Relaxed structures: BaTiO3

In BaTiO3, a fraction x of the Ti atoms was replaced by Sn. Every composition used one cell of 10 atoms with 2 of these sites, and the atoms and the lattice relaxed.

BaTiO3 (P4mm), relaxed in HSE06 (our DFT code):
{"group": "P4mm", "cell": {"a": 3.951, "c": 4.132}, "sites": [["Ba", "1a", 0, 0, 0.9886], ["O", "1b", 0.5, 0.5, 0.0354], ["O", "2c", 0, 0.5, 0.5145], ["Ti", "1b", 0.5, 0.5, 0.4701]]}

BaTiO3 (P4mm), relaxed in AM05 (VASP):
{"group": "P4mm", "cell": {"a": 3.959, "c": 4.071}, "sites": [["Ba", "1b", 0.5, 0.5, 0.9925], ["O", "1a", 0, 0, 0.0264], ["O", "2c", 0, 0.5, 0.5138], ["Ti", "1a", 0, 0, 0.4765]]}

BaTiO3 (P4mm), relaxed in vdW-DF3-opt1 (Quantum ESPRESSO):
{"group": "P4mm", "cell": {"a": 3.969, "c": 4.05}, "sites": [["Ba", "1b", 0.5, 0.5, 0.9955], ["O", "1a", 0, 0, 0.0231], ["O", "2c", 0, 0.5, 0.5123], ["Ti", "1a", 0, 0, 0.4798]]}

BaTiO3 (P4mm), relaxed in r2SCAN+SOC (our DFT code):
{"group": "P4mm", "cell": {"a": 3.972, "c": 4.113}, "sites": [["Ba", "1b", 0.5, 0.5, 0.9915], ["O", "1a", 0, 0, 0.0307], ["O", "2c", 0, 0.5, 0.5137], ["Ti", "1a", 0, 0, 0.4734]]}

BaTiO3 (P4mm), relaxed in optB88-vdW (CP2K):
{"group": "P4mm", "cell": {"a": 4.005, "c": 4.164}, "sites": [["Ba", "1a", 0, 0, 0.9921], ["O", "1b", 0.5, 0.5, 0.0318], ["O", "2c", 0, 0.5, 0.5137], ["Ti", "1b", 0.5, 0.5, 0.4716]]}

Ba2TiSnO6 (Fm-3m), relaxed in AM05 (VASP):
{"group": "Fm-3m", "cell": {"a": 8.105}, "sites": [["Ba", "8c", 0.25, 0.25, 0.25], ["O", "24e", 0, 0, 0.2436], ["Sn", "4b", 0, 0, 0.5], ["Ti", "4a", 0, 0, 0]]}

Ba2TiSnO6 (Fm-3m), relaxed in vdW-DF3-opt1 (Quantum ESPRESSO):
{"group": "Fm-3m", "cell": {"a": 8.121}, "sites": [["Ba", "8c", 0.25, 0.25, 0.25], ["O", "24e", 0, 0, 0.2431], ["Sn", "4b", 0, 0, 0.5], ["Ti", "4a", 0, 0, 0]]}

Ba2TiSnO6 (Fm-3m), relaxed in r2SCAN+SOC (our DFT code):
{"group": "Fm-3m", "cell": {"a": 8.124}, "sites": [["Ba", "8c", 0.25, 0.25, 0.25], ["O", "24e", 0, 0, 0.2442], ["Sn", "4b", 0, 0, 0.5], ["Ti", "4a", 0, 0, 0]]}

Ba2TiSnO6 (Fm-3m), relaxed in optB88-vdW (CP2K):
{"group": "Fm-3m", "cell": {"a": 8.233}, "sites": [["Ba", "8c", 0.25, 0.25, 0.25], ["O", "24e", 0, 0, 0.2429], ["Sn", "4b", 0, 0, 0.5], ["Ti", "4a", 0, 0, 0]]}

BaSnO3 (Pm-3m), relaxed in vdW-DF3-opt1 (Quantum ESPRESSO):
{"group": "Pm-3m", "cell": {"a": 4.143}, "sites": [["Ba", "1a", 0, 0, 0], ["O", "3c", 0, 0.5, 0.5], ["Sn", "1b", 0.5, 0.5, 0.5]]}

BaSnO3 (Pm-3m), relaxed in r2SCAN+SOC (our DFT code):
{"group": "Pm-3m", "cell": {"a": 4.131}, "sites": [["Ba", "1a", 0, 0, 0], ["O", "3c", 0, 0.5, 0.5], ["Sn", "1b", 0.5, 0.5, 0.5]]}

BaSnO3 (Pm-3m), relaxed in optB88-vdW (CP2K):
{"group": "Pm-3m", "cell": {"a": 4.206}, "sites": [["Ba", "1a", 0, 0, 0], ["O", "3c", 0, 0.5, 0.5], ["Sn", "1b", 0.5, 0.5, 0.5]]}
